Crystal record: YLuZr (P3m1)

This crystal was modelled from YScZr (P3m1) by replacing Sc by Lu.

PBEsol: plane-wave DFT (our DFT code), gave the structure
HSE06: hybrid DFT (our DFT code), relaxed for itself

Computing times, on virtual CPUs of a shared Intel Xeon server
Method | k-points | One run
PBEsol (our DFT code) | 14×14×5 | 56 s on 1 CPU
r2SCAN (our DFT code) | 14×14×5 | 86 s on 1 CPU
HSE06 (our DFT code) | 11×11×4 | 65 s on 4 CPUs
One run is the wall time to compute the 3-atom cell from scratch, at fixed geometry with those k-points, plus any analysis of its bands, orbitals and charges, which differs between methods.

The plasma energy is the unscreened one, from the bands' slopes on the Fermi surface, which was sampled on a fine grid of its own, and not on the k-mesh. It is not the plasmon's energy, which is shifted by transitions between bands. Among metals that have been measured, Drude fits to optical data mostly come within 10% of such values for simple and noble metals. They are up to about 40% lower for transition metals and their compounds, and lower still for strongly correlated ones. The mean over directions is a root mean square. The resistivity is only the part that phonons cause in a perfect, ordered crystal, by the Boltzmann equation with harmonic phonons and no thermal expansion. In tests, half of 74 compounds measured 1.1 to 2 times r2SCAN's value, or 1.2 to 2.1 times PBEsol's, in part from their defects. A quarter measured more, carbides often several times as much, and a few about a third less than was computed. With a mean free path under about 3 nm a real metal's resistivity begins to saturate. That is left out, and may be why PBEsol puts titanium's and vanadium's about 25% high. The mean over directions is the inverse of the mean conductivity, and is near a polycrystal's value. HSE06 tends to make a metal's bands too wide and its moments too large, so a GGA is often nearer to measurement.

The crystal is trigonal (P3m1). Its primitive cell in extended XYZ format, in Å:
3
Lattice="3.3311 0 0 -1.6655 2.8848 0 0 0 8.2197" pbc="T T T"
Lu 0 1.923 2.957
Y 0 0 8.18
Zr 1.666 0.962 5.525

Property | PBEsol | HSE06
Formation energy (eV/atom) | 0.083 | 0.127
Volume per atom (Å³) | 26.33 | 28.68
Resistivity from phonons at 300 K (mean over directions), in μΩ cm | 91.3 | n/a
Drude plasma energy (mean over directions), in eV | 3.61 | n/a

It has no band gap in PBEsol, and the states at the Fermi level are mainly Zr d, Y d and Lu d. It has none in HSE06 either. Local-orbital rev-vdW-DF2 in the program CP2K has no result, as it failed a test of convergence.

At 0 K, PBEsol finds no imaginary vibration in a supercell of 150 atoms, though r2SCAN in our DFT code finds an imaginary vibration in a supercell of 150 atoms, which may only come from too few k-points. In PBEsol it is unstable against its elements.